Trigonal FeBrI from first principles

This crystal was derived from NiBrI (R3m; itself made from NiI2 by substitution) by replacing Ni by Fe.

How was it computed?
The geometry is from rev-vdW-DF2 (VASP, 450 eV cutoff) under symmetry constraints.

Computing times, on virtual CPUs of a shared server
Method | k-points | One run
rev-vdW-DF2 (VASP) | 11×11×11 | 2.4 min on 12 CPUs
One run is the wall time to compute the 6-atom cell from scratch, at fixed geometry with those k-points, plus any analysis of its bands, orbitals and charges, which differs between methods.

The density of states is a broadened average over interpolated bands, and can be 20% or more from the value at the Fermi level itself. rev-vdW-DF2 often misses the gap of magnetic compounds like this one. The formation energy's elemental references include the Br2 molecule and the I2 molecule. Bulk FeBrI was computed with one antiparallel order, which can lower its symmetry. At its relaxed geometry under rev-vdW-DF2, the parallel order ends within 15 meV per magnetic atom, so the true order is left open.

Where are the atoms?
The crystal is trigonal, R3m (No. 160, hexagonal axes), with a = 3.827 Å, c = 19.272 Å. Its sites are Fe 3a (0, 0, 0.0041); Br 3a (0, 0, 0.7455); I 3a (0, 0, 0.2504).

What does the calculation predict?
Method | Formation energy (eV/atom) | Volume per atom (Å³) | Density of states within 0.4 eV of E_F (states/eV per atom)
rev-vdW-DF2 | −0.484 | 27.16 | 0.98

It has no band gap in rev-vdW-DF2, and the states at the Fermi level are mainly Fe d. Local-orbital PBE in the program CP2K has no result, as it didn't converge within the allowed steps.